Relaxed structures: ZrNbCN

A uniaxial stress strained ZrNbCN along [001]. Positive strain is tensile. The atoms and the rest of the lattice relaxed, so that the only stress is the imposed one.

ZrNbCN (P4mm), relaxed in PBE:
{"group": "P4mm", "cell": {"a": 3.22, "c": 18.176}, "sites": [["C", "1a", 0, 0, 0.2511], ["C", "1a", 0, 0, 0.9977], ["C", "1b", 0.5, 0.5, 0.1239], ["C", "1b", 0.5, 0.5, 0.3762], ["N", "1a", 0, 0, 0.5016], ["N", "1a", 0, 0, 0.7505], ["N", "1b", 0.5, 0.5, 0.626], ["N", "1b", 0.5, 0.5, 0.8735], ["Nb", "1a", 0, 0, 0.1239], ["Nb", "1a", 0, 0, 0.3732], ["Nb", "1a", 0, 0, 0.6266], ["Nb", "1a", 0, 0, 0.8765], ["Zr", "1b", 0.5, 0.5, 0.2496], ["Zr", "1b", 0.5, 0.5, 0.5025], ["Zr", "1b", 0.5, 0.5, 0.7489], ["Zr", "1b", 0.5, 0.5, 0.9982]]}

ZrNbCN (P4mm), -3% uniaxial strain along [001], relaxed in PBE:
{"group": "P4mm", "cell": {"a": 3.235, "c": 17.63}, "sites": [["C", "1a", 0, 0, 0.251], ["C", "1a", 0, 0, 0.9979], ["C", "1b", 0.5, 0.5, 0.1241], ["C", "1b", 0.5, 0.5, 0.3763], ["N", "1a", 0, 0, 0.5012], ["N", "1a", 0, 0, 0.7501], ["N", "1b", 0.5, 0.5, 0.626], ["N", "1b", 0.5, 0.5, 0.8736], ["Nb", "1a", 0, 0, 0.1242], ["Nb", "1a", 0, 0, 0.3743], ["Nb", "1a", 0, 0, 0.6263], ["Nb", "1a", 0, 0, 0.8755], ["Zr", "1b", 0.5, 0.5, 0.2499], ["Zr", "1b", 0.5, 0.5, 0.5022], ["Zr", "1b", 0.5, 0.5, 0.7493], ["Zr", "1b", 0.5, 0.5, 0.998]]}

ZrNbCN (P4mm), -1.5% uniaxial strain along [001], relaxed in PBE:
{"group": "P4mm", "cell": {"a": 3.227, "c": 17.903}, "sites": [["C", "1a", 0, 0, 0.2511], ["C", "1a", 0, 0, 0.9978], ["C", "1b", 0.5, 0.5, 0.124], ["C", "1b", 0.5, 0.5, 0.3763], ["N", "1a", 0, 0, 0.5014], ["N", "1a", 0, 0, 0.7503], ["N", "1b", 0.5, 0.5, 0.6261], ["N", "1b", 0.5, 0.5, 0.8735], ["Nb", "1a", 0, 0, 0.124], ["Nb", "1a", 0, 0, 0.3739], ["Nb", "1a", 0, 0, 0.6264], ["Nb", "1a", 0, 0, 0.8759], ["Zr", "1b", 0.5, 0.5, 0.2498], ["Zr", "1b", 0.5, 0.5, 0.5024], ["Zr", "1b", 0.5, 0.5, 0.7491], ["Zr", "1b", 0.5, 0.5, 0.9981]]}

ZrNbCN (P4mm), +1.5% uniaxial strain along [001], relaxed in PBE:
{"group": "P4mm", "cell": {"a": 3.212, "c": 18.448}, "sites": [["C", "1a", 0, 0, 0.2508], ["C", "1a", 0, 0, 0.9981], ["C", "1b", 0.5, 0.5, 0.1239], ["C", "1b", 0.5, 0.5, 0.3761], ["N", "1a", 0, 0, 0.5019], ["N", "1a", 0, 0, 0.7508], ["N", "1b", 0.5, 0.5, 0.626], ["N", "1b", 0.5, 0.5, 0.8734], ["Nb", "1a", 0, 0, 0.1237], ["Nb", "1a", 0, 0, 0.3723], ["Nb", "1a", 0, 0, 0.6268], ["Nb", "1a", 0, 0, 0.8776], ["Zr", "1b", 0.5, 0.5, 0.2494], ["Zr", "1b", 0.5, 0.5, 0.5025], ["Zr", "1b", 0.5, 0.5, 0.7485], ["Zr", "1b", 0.5, 0.5, 0.9983]]}

ZrNbCN (P4mm), +3% uniaxial strain along [001], relaxed in PBE:
{"group": "P4mm", "cell": {"a": 3.204, "c": 18.72}, "sites": [["C", "1a", 0, 0, 0.25], ["C", "1a", 0, 0, 0.9989], ["C", "1b", 0.5, 0.5, 0.1238], ["C", "1b", 0.5, 0.5, 0.3759], ["N", "1a", 0, 0, 0.5026], ["N", "1a", 0, 0, 0.7512], ["N", "1b", 0.5, 0.5, 0.6256], ["N", "1b", 0.5, 0.5, 0.8734], ["Nb", "1a", 0, 0, 0.1235], ["Nb", "1a", 0, 0, 0.3712], ["Nb", "1a", 0, 0, 0.6272], ["Nb", "1a", 0, 0, 0.8791], ["Zr", "1b", 0.5, 0.5, 0.2494], ["Zr", "1b", 0.5, 0.5, 0.5021], ["Zr", "1b", 0.5, 0.5, 0.7477], ["Zr", "1b", 0.5, 0.5, 0.9984]]}

ZrNbCN (P4mm), +3% uniaxial strain along [001], other dimensions held, relaxed in PBE:
{"group": "P4mm", "cell": {"a": 3.22, "c": 18.72}, "sites": [["C", "1a", 0, 0, 0.2502], ["C", "1a", 0, 0, 0.9986], ["C", "1b", 0.5, 0.5, 0.1238], ["C", "1b", 0.5, 0.5, 0.3758], ["N", "1a", 0, 0, 0.5026], ["N", "1a", 0, 0, 0.7511], ["N", "1b", 0.5, 0.5, 0.6258], ["N", "1b", 0.5, 0.5, 0.8735], ["Nb", "1a", 0, 0, 0.1235], ["Nb", "1a", 0, 0, 0.3711], ["Nb", "1a", 0, 0, 0.6272], ["Nb", "1a", 0, 0, 0.879], ["Zr", "1b", 0.5, 0.5, 0.2492], ["Zr", "1b", 0.5, 0.5, 0.5023], ["Zr", "1b", 0.5, 0.5, 0.7479], ["Zr", "1b", 0.5, 0.5, 0.9984]]}
